Relaxed structures: ZrMnPt2

Biaxial strain was applied to ZrMnPt2 in the (001) plane. Positive strain is tensile. The atoms and the rest of the lattice relaxed, so that the only stress is the imposed one.

ZrMnPt2 (Pmmm), -1% biaxial strain in the (001) plane, spin-polarized, not the ground state, relaxed in PBEsol (VASP):
{"group": "Pmmm", "cell": {"a": 3.923, "b": 3.933, "c": 3.955}, "sites": [["Mn", "1f", 0.5, 0.5, 0], ["Pt", "1d", 0.5, 0, 0.5], ["Pt", "1g", 0, 0.5, 0.5], ["Zr", "1a", 0, 0, 0]]}

ZrMnPt2 (Pmmm), -0.5% biaxial strain in the (001) plane, spin-polarized, not the ground state, relaxed in PBEsol (VASP):
{"group": "Pmmm", "cell": {"a": 3.937, "b": 3.943, "c": 3.953}, "sites": [["Mn", "1g", 0, 0.5, 0.5], ["Pt", "1d", 0.5, 0, 0.5], ["Pt", "1f", 0.5, 0.5, 0], ["Zr", "1a", 0, 0, 0]]}

ZrMnPt2 (Pmmm), +0.5% biaxial strain in the (001) plane, spin-polarized, not the ground state, relaxed in PBEsol (VASP):
{"group": "Pmmm", "cell": {"a": 3.901, "b": 3.983, "c": 3.992}, "sites": [["Mn", "1g", 0, 0.5, 0.5], ["Pt", "1d", 0.5, 0, 0.5], ["Pt", "1f", 0.5, 0.5, 0], ["Zr", "1a", 0, 0, 0]]}

ZrMnPt2 (Pmmm), +1% biaxial strain in the (001) plane, spin-polarized, not the ground state, relaxed in PBEsol (VASP):
{"group": "Pmmm", "cell": {"a": 3.882, "b": 4.003, "c": 4.012}, "sites": [["Mn", "1g", 0, 0.5, 0.5], ["Pt", "1d", 0.5, 0, 0.5], ["Pt", "1f", 0.5, 0.5, 0], ["Zr", "1a", 0, 0, 0]]}

ZrMnPt2 (Pmmm), +1% biaxial strain in the (001) plane, other dimensions held, spin-polarized, not the ground state, relaxed in PBEsol (VASP):
{"group": "Pmmm", "cell": {"a": 3.919, "b": 4.003, "c": 4.012}, "sites": [["Mn", "1g", 0, 0.5, 0.5], ["Pt", "1d", 0.5, 0, 0.5], ["Pt", "1f", 0.5, 0.5, 0], ["Zr", "1a", 0, 0, 0]]}
